Computed properties of CaCdF4 (Cmmm)

This crystal was modelled from MgZnF4 (P2/m; itself made from MgF2 by substitution) by replacing Mg by Ca, then replacing Zn by Cd.

The geometry is from PBEsol (GPAW, 600 eV cutoff) under symmetry constraints. Single-point runs followed with the hybrid PBE0 (VASP) and r2SCAN (VASP). Values from the machine-learned potential SevenNet-l3i5 follow a separate relaxation.

Computing times, on virtual CPUs of a shared server
Method | k-points | One run
PBEsol (GPAW) | 5×5×8 | 56 s on 2 CPUs
r2SCAN (VASP) | 5×5×8 | not given
PBE0 (VASP) | 3×3×4 | not given
SevenNet-l3i5 | n/a | under 1 s on 1 CPU
One run is the wall time to compute the 6-atom cell from scratch, at fixed geometry with those k-points, plus any analysis of its bands, orbitals and charges, which differs between methods.

The crystal is orthorhombic (Cmmm). Its primitive cell in extended XYZ format, in Å:
6
Lattice="-5.1233 0 -0.0269 0.0271 0 5.1233 0 3.5308 0" pbc="T T T"
F -0.988 1.765 0.988
F -4.108 1.765 4.108
F -3.535 0 1.562
F -1.561 0 3.535
Ca 0 0 0
Cd -2.548 1.765 2.548

Ca has 6 F at 2.25 Å; Cd has 6 F at 2.21 to 2.25 Å.

Property | Method and value
Band gap (eV) | PBEsol gives 4.41, PBE0 gives 7.40, r2SCAN gives 5.22
Formation energy (eV/atom) | PBEsol gives −3.002, SevenNet-l3i5 gives −3.087
Volume per atom (Å³) | PBEsol gives 15.45, SevenNet-l3i5 gives 16.21
Bulk modulus (GPa) | PBEsol gives 77, SevenNet-l3i5 gives 70
Harmonic-mean electron mass (m_e) | PBEsol gives 0.559, r2SCAN gives 0.573
Shear modulus (GPa) | PBEsol gives 21, SevenNet-l3i5 gives 22
Highest TO phonon at Γ (cm⁻¹) | PBEsol gives 444, SevenNet-l3i5 gives 431

In PBEsol the gap is nearly direct; the valence edge is mainly F p and Cd d.

At 0 K, PBEsol finds no imaginary vibration at the zone centre.